KBiV2O7 (Pmc21)

The starting structure is that of CsBiNb2O7 (Pmc21), with Nb replaced by V, and Cs replaced by K.

Method
VASP relaxed the atoms and the lattice in PBE+U, with PBE PAW potentials (O, K_sv, V_pv, Bi), a 520 eV cutoff, Gaussian smearing of 0.05 eV, U = 3.25 eV on V d and 2×5×4 k-points along the computed cell's own vectors. r2SCAN was run once at that geometry, with no U, from the same starting spins. The spins are collinear and spin–orbit coupling is left out, so no moment has an orbital part. An atom's moment is the part within a sphere round it, so the atoms' moments needn't add up to the cell's.

Computing times, on virtual CPUs of a shared server
Method | k-points | Work | Runs | Total CPU time
PBE+U (VASP) | 2×5×4 | 1 cell of 22 atoms, relaxed | 4 | 95 min
r2SCAN (VASP) | 2×5×4 | 1 cell of 22 atoms, fixed geometry | 1 | 60 min
A total includes any relaxation, mostly from another method's geometry, and further runs for band edges, spin states, other properties or references, whose cells and meshes can differ.

The PBE+U formation energy is against the pure elements, each relaxed by the same method but with no U on V. It includes the fitted corrections of Wang et al. (2021) that the Materials Project uses: −0.687 eV for each O and −1.700 eV for each V. In a test on known compounds, such values lay typically 0.05 eV per atom from measured enthalpies, and over 0.18 in one case of ten. It doesn't show whether the crystal is stable against other compounds.

Structure
The crystal is orthorhombic (Pmc21). Its 22-atom cell in JSON:
{"lattice_angstrom": [[10.9639, 0.0, 0.0], [0.0, 5.1774, 0.0], [0.0, 0.0, 5.2562]], "species": ["O", "O", "O", "O", "O", "O", "O", "O", "O", "O", "O", "O", "O", "O", "K", "K", "V", "V", "V", "V", "Bi", "Bi"], "fractional": [[0.8034, 0.4456, 0.0778], [0.8278, 0.9613, 0.9877], [0.3699, 0.7773, 0.2492], [0.1722, 0.9613, 0.9877], [0.1722, 0.0387, 0.4877], [0.0, 0.691, 0.2863], [0.6301, 0.2227, 0.7492], [0.8034, 0.5544, 0.5778], [0.0, 0.309, 0.7863], [0.1966, 0.5544, 0.5778], [0.6301, 0.7773, 0.2492], [0.3699, 0.2227, 0.7492], [0.1966, 0.4456, 0.0778], [0.8278, 0.0387, 0.4877], [0.5, 0.2531, 0.2425], [0.5, 0.7469, 0.7425], [0.7816, 0.2505, 0.7472], [0.2184, 0.7495, 0.2472], [0.7816, 0.7495, 0.2472], [0.2184, 0.2505, 0.7472], [0.0, 0.2615, 0.2045], [0.0, 0.7385, 0.7045]]}

Spin moments in μB, in the same order of atoms:
PBE+U: 0.00 0.00 0.00 0.00 0.00 0.00 0.00 0.00 0.00 0.00 0.00 0.00 0.00 0.00 0.00 0.00 0.00 0.00 0.00 0.00 0.00 0.00
r2SCAN: 0.00 0.00 0.00 0.00 0.00 0.00 0.00 0.00 0.00 0.00 0.00 0.00 0.00 0.00 0.00 0.00 0.00 0.00 0.00 0.00 0.00 0.00

Results
Net spin moment of the 22-atom cell: PBE+U gives 0.00 μB, r2SCAN gives 0.01 μB
Formation energy: PBE+U gives −2.204 eV/atom
Volume: PBE+U gives 13.56 Å³ per atom

In PBE+U the state given has no atom with a moment of 0.1 μB or more, and a gap at the computed k-points. Its spins started with sizes of 3 μB on V. The crystal was first relaxed from a start with parallel spins, and two other patterns of signs were then tried at that geometry. Both ended with much the same moments as the first. An order that wasn't tried may lie lower. The relaxation kept the symmetry of the atoms and their starting spins. Any distortions of under 0.02 Å were then averaged out.